Relaxed structures: Ge2STe

Biaxial strain was applied to Ge2STe in the (001) plane. Positive strain is tensile. Indices refer to the conventional cell of the ordered crystal (Cm). The atoms and the rest of the lattice relaxed, so that the only stress is the imposed one.

Ge2STe (Cm), relaxed in PBE (CP2K):
{"group": "Cm", "cell": {"a": 7.57, "b": 4.058, "c": 13.449, "beta": 103.39}, "sites": [["Ge", "2a", 0.008, 0, 0.999], ["Ge", "2a", 0.018, 0.5, 0.4996], ["Ge", "2a", 0.2508, 0, 0.7243], ["Ge", "2a", 0.2757, 0.5, 0.2745], ["S", "2a", 0.0824, 0, 0.3936], ["S", "2a", 0.3211, 0.5, 0.6201], ["Te", "2a", 0.0895, 0.5, 0.8679], ["Te", "2a", 0.3495, 0, 0.1419]]}

Ge2STe (Cm), -2% biaxial strain in the (001) plane, relaxed in r2SCAN (VASP) (doubtful):
{"group": "Cm", "cell": {"a": 7.55, "b": 3.922, "c": 13.531, "beta": 104.71}, "sites": [["Ge", "2a", 0.0114, 0, 0.997], ["Ge", "2a", 0.0152, 0.5, 0.4987], ["Ge", "2a", 0.2507, 0, 0.7245], ["Ge", "2a", 0.2777, 0.5, 0.2712], ["S", "2a", 0.0804, 0, 0.3957], ["S", "2a", 0.3176, 0.5, 0.6224], ["Te", "2a", 0.0901, 0.5, 0.869], ["Te", "2a", 0.352, 0, 0.1424]]}

Ge2STe (Cm), -2% biaxial strain in the (001) plane, relaxed in PBEsol (GPAW):
{"group": "Cm", "cell": {"a": 6.972, "b": 3.899, "c": 13.285, "beta": 101.14}, "sites": [["Ge", "2a", 0.0069, 0.5, 0.5005], ["Ge", "2a", 0.2422, 0, 0.7242], ["Ge", "2a", 0.2626, 0.5, 0.2763], ["Ge", "2a", 0.499, 0.5, 0.9999], ["S", "2a", 0.0949, 0, 0.393], ["S", "2a", 0.3361, 0.5, 0.6184], ["Te", "2a", 0.0972, 0.5, 0.8664], ["Te", "2a", 0.3561, 0, 0.1423]]}

Ge2STe (Cm), -2% biaxial strain in the (001) plane, relaxed in PBE (CP2K):
{"group": "Cm", "cell": {"a": 7.419, "b": 3.976, "c": 13.655, "beta": 103.14}, "sites": [["Ge", "2a", 0.0055, 0, 0.998], ["Ge", "2a", 0.0152, 0.5, 0.499], ["Ge", "2a", 0.2491, 0, 0.7239], ["Ge", "2a", 0.2716, 0.5, 0.2733], ["S", "2a", 0.0854, 0, 0.3943], ["S", "2a", 0.325, 0.5, 0.6211], ["Te", "2a", 0.0919, 0.5, 0.8687], ["Te", "2a", 0.3513, 0, 0.1426]]}

Ge2STe (Cm), -1% biaxial strain in the (001) plane, relaxed in r2SCAN (VASP) (doubtful):
{"group": "Cm", "cell": {"a": 7.627, "b": 3.962, "c": 13.407, "beta": 104.83}, "sites": [["Ge", "2a", 0.0127, 0, 0.9975], ["Ge", "2a", 0.0165, 0.5, 0.4991], ["Ge", "2a", 0.2516, 0, 0.7246], ["Ge", "2a", 0.2795, 0.5, 0.2722], ["S", "2a", 0.0792, 0, 0.3953], ["S", "2a", 0.3159, 0.5, 0.6217], ["Te", "2a", 0.0888, 0.5, 0.8684], ["Te", "2a", 0.351, 0, 0.1421]]}

Ge2STe (Cm), -1% biaxial strain in the (001) plane, relaxed in PBEsol (GPAW):
{"group": "Cm", "cell": {"a": 7.043, "b": 3.939, "c": 13.181, "beta": 101.28}, "sites": [["Ge", "2a", 0.0002, 0, 0.0003], ["Ge", "2a", 0.0091, 0.5, 0.5008], ["Ge", "2a", 0.2434, 0, 0.7244], ["Ge", "2a", 0.2649, 0.5, 0.2768], ["S", "2a", 0.0928, 0, 0.3926], ["S", "2a", 0.3339, 0.5, 0.6181], ["Te", "2a", 0.096, 0.5, 0.8661], ["Te", "2a", 0.3549, 0, 0.1419]]}

Ge2STe (Cm), -1% biaxial strain in the (001) plane, relaxed in PBE (CP2K):
{"group": "Cm", "cell": {"a": 7.495, "b": 4.017, "c": 13.548, "beta": 103.25}, "sites": [["Ge", "2a", 0.0067, 0, 0.9986], ["Ge", "2a", 0.0166, 0.5, 0.4994], ["Ge", "2a", 0.25, 0, 0.7242], ["Ge", "2a", 0.2736, 0.5, 0.274], ["S", "2a", 0.0838, 0, 0.3938], ["S", "2a", 0.3231, 0.5, 0.6205], ["Te", "2a", 0.0908, 0.5, 0.8683], ["Te", "2a", 0.3503, 0, 0.1422]]}

Ge2STe (Cm), +1% biaxial strain in the (001) plane, relaxed in r2SCAN (VASP) (doubtful):
{"group": "Cm", "cell": {"a": 7.781, "b": 4.042, "c": 13.208, "beta": 105.21}, "sites": [["Ge", "2a", 0.0145, 0, 0.9981], ["Ge", "2a", 0.0193, 0.5, 0.4994], ["Ge", "2a", 0.2526, 0, 0.7243], ["Ge", "2a", 0.2829, 0.5, 0.2732], ["S", "2a", 0.0775, 0, 0.3953], ["S", "2a", 0.3131, 0.5, 0.6212], ["Te", "2a", 0.086, 0.5, 0.8678], ["Te", "2a", 0.3493, 0, 0.1417]]}

Ge2STe (Cm), +1% biaxial strain in the (001) plane, relaxed in PBEsol (GPAW):
{"group": "Cm", "cell": {"a": 7.185, "b": 4.018, "c": 12.988, "beta": 101.62}, "sites": [["Ge", "2a", 0.0022, 0, 0.0006], ["Ge", "2a", 0.0126, 0.5, 0.5009], ["Ge", "2a", 0.2454, 0, 0.7244], ["Ge", "2a", 0.2688, 0.5, 0.2774], ["S", "2a", 0.0893, 0, 0.3924], ["S", "2a", 0.3299, 0.5, 0.6179], ["Te", "2a", 0.0939, 0.5, 0.8659], ["Te", "2a", 0.3529, 0, 0.1415]]}

Ge2STe (Cm), +1% biaxial strain in the (001) plane, relaxed in PBE (CP2K):
{"group": "Cm", "cell": {"a": 7.646, "b": 4.098, "c": 13.349, "beta": 103.54}, "sites": [["Ge", "2a", 0.0093, 0, 0.9995], ["Ge", "2a", 0.0191, 0.5, 0.4998], ["Ge", "2a", 0.2515, 0, 0.7244], ["Ge", "2a", 0.2778, 0.5, 0.275], ["S", "2a", 0.0812, 0, 0.3934], ["S", "2a", 0.3192, 0.5, 0.6198], ["Te", "2a", 0.0882, 0.5, 0.8676], ["Te", "2a", 0.3487, 0, 0.1416]]}

Ge2STe (Cm), +2% biaxial strain in the (001) plane, relaxed in r2SCAN (VASP) (doubtful):
{"group": "Cm", "cell": {"a": 7.858, "b": 4.082, "c": 13.111, "beta": 105.41}, "sites": [["Ge", "2a", 0.0155, 0, 0.9985], ["Ge", "2a", 0.0203, 0.5, 0.4995], ["Ge", "2a", 0.2532, 0, 0.7241], ["Ge", "2a", 0.2846, 0.5, 0.2737], ["S", "2a", 0.0766, 0, 0.3953], ["S", "2a", 0.3117, 0.5, 0.621], ["Te", "2a", 0.0846, 0.5, 0.8674], ["Te", "2a", 0.3484, 0, 0.1416]]}

Ge2STe (Cm), +2% biaxial strain in the (001) plane, relaxed in PBEsol (GPAW):
{"group": "Cm", "cell": {"a": 7.256, "b": 4.058, "c": 12.896, "beta": 101.8}, "sites": [["Ge", "2a", 0.0032, 0, 0.0008], ["Ge", "2a", 0.0143, 0.5, 0.5009], ["Ge", "2a", 0.2463, 0, 0.7243], ["Ge", "2a", 0.2707, 0.5, 0.2777], ["S", "2a", 0.0878, 0, 0.3924], ["S", "2a", 0.328, 0.5, 0.6178], ["Te", "2a", 0.0928, 0.5, 0.8658], ["Te", "2a", 0.352, 0, 0.1414]]}

Ge2STe (Cm), +2% biaxial strain in the (001) plane, relaxed in PBE (CP2K):
{"group": "Cm", "cell": {"a": 7.722, "b": 4.139, "c": 13.259, "beta": 103.75}, "sites": [["Ge", "2a", 0.0102, 0, 0.9996], ["Ge", "2a", 0.0206, 0.5, 0.4998], ["Ge", "2a", 0.2519, 0, 0.7243], ["Ge", "2a", 0.2796, 0.5, 0.2754], ["S", "2a", 0.0803, 0, 0.3934], ["S", "2a", 0.3176, 0.5, 0.6197], ["Te", "2a", 0.0869, 0.5, 0.8674], ["Te", "2a", 0.348, 0, 0.1415]]}

Ge2STe (Cm), +2% biaxial strain in the (001) plane, other dimensions held, relaxed in r2SCAN (VASP) (doubtful):
{"group": "Cm", "cell": {"a": 7.858, "b": 4.082, "c": 13.327, "beta": 105.26}, "sites": [["Ge", "2a", 0.0167, 0, 0.9982], ["Ge", "2a", 0.0201, 0.5, 0.499], ["Ge", "2a", 0.253, 0, 0.7246], ["Ge", "2a", 0.2856, 0.5, 0.2726], ["S", "2a", 0.0761, 0, 0.3953], ["S", "2a", 0.3102, 0.5, 0.6216], ["Te", "2a", 0.0843, 0.5, 0.868], ["Te", "2a", 0.349, 0, 0.1416]]}

Ge2STe (Cm), +2% biaxial strain in the (001) plane, other dimensions held, relaxed in PBEsol (GPAW):
{"group": "Cm", "cell": {"a": 7.256, "b": 4.058, "c": 13.095, "beta": 101.67}, "sites": [["Ge", "2a", 0.0037, 0, 0.0004], ["Ge", "2a", 0.0146, 0.5, 0.5005], ["Ge", "2a", 0.2465, 0, 0.7247], ["Ge", "2a", 0.2715, 0.5, 0.2765], ["S", "2a", 0.0873, 0, 0.3925], ["S", "2a", 0.3271, 0.5, 0.6186], ["Te", "2a", 0.0924, 0.5, 0.8665], ["Te", "2a", 0.3519, 0, 0.1412]]}

Ge2STe (Cm), +2% biaxial strain in the (001) plane, other dimensions held, relaxed in PBE (CP2K):
{"group": "Cm", "cell": {"a": 7.722, "b": 4.139, "c": 13.461, "beta": 103.62}, "sites": [["Ge", "2a", 0.011, 0, 0.9994], ["Ge", "2a", 0.0206, 0.5, 0.4994], ["Ge", "2a", 0.252, 0, 0.7247], ["Ge", "2a", 0.2805, 0.5, 0.2743], ["S", "2a", 0.0798, 0, 0.3935], ["S", "2a", 0.3163, 0.5, 0.6204], ["Te", "2a", 0.0866, 0.5, 0.868], ["Te", "2a", 0.3483, 0, 0.1414]]}
